Crystal record: FeCoPd4Pt10 (C2/m)

This crystal was derived from CoPd2Ni5 (Immm) by replacing 50% of the Co by Fe in an ordered pattern, then replacing Ni by Pt.

Method
We optimised the atoms and lattice with plane-wave PBEsol, keeping the symmetry. We then ran the hybrid HSE06 on the result. For comparison we relaxed it with the machine-learned potential PET-OMat-S.

Computing times, on virtual CPUs of a shared AMD EPYC server
Method | k-points | One run
PBEsol | 7×6×6 | 2.8 min on 2 CPUs
r2SCAN | 7×6×6 | 63 s on 6 CPUs
HSE06 | 7×6×6 | 3.6 min on 16 CPUs
HSE12s | 7×6×6 | 4.4 min on 16 CPUs
PET-OMat-S | n/a | under 1 s on 1 CPU
One run is the wall time to compute the 16-atom cell from scratch, at fixed geometry with those k-points, plus any analysis of its bands, orbitals and charges, which differs between methods.

A machine-learned potential finds that this structure, once disturbed, distorts and gains at least 69 meV per atom. HSE06 tends to make a metal's bands too wide and its moments too large, so a GGA is often nearer to measurement. The density of states is a broadened average over interpolated bands, and can be 20% or more from the value at the Fermi level itself. Bulk FeCoPd4Pt10 was computed with parallel spins. At its relaxed geometry under PBEsol, one antiparallel start ends about 100 meV per magnetic atom higher, and no other order was tried.

Properties
Property | PBEsol | HSE06 | PET-OMat-S
Formation energy (eV/atom) | −0.001 | n/a | −0.030
Spin moment per atom (μB) | 0.48 | 0.64 | n/a
Volume per atom (Å³) | 14.80 | n/a | 15.40
Density of states within 0.4 eV of E_F (states/eV per atom) | 1.14 | 0.56 | n/a

It has no band gap in PBEsol, and the states at the Fermi level are mainly Pt d and Pd d. It has none in HSE06 or HSE12s either.

Stability
At 0 K, PET-OMat-S finds it unstable against strain.

Structure
data_FeCoPd4Pt10
_symmetry_space_group_name_H-M 'C2/m'
_symmetry_Int_Tables_number 12
_cell_length_a 6.013
_cell_length_b 16.329
_cell_length_c 5.4
_cell_angle_alpha 90
_cell_angle_beta 116.74
_cell_angle_gamma 90
loop_
_atom_site_label
_atom_site_fract_x
_atom_site_fract_y
_atom_site_fract_z
Fe1 0 0 0
Co1 0 0 0.5
Pt1 0.4989 0 0.2494
Pt2 0.2454 0.1168 0.373
Pt3 0.2544 0.3832 0.1281
Pd1 0.4989 0.2417 0.2495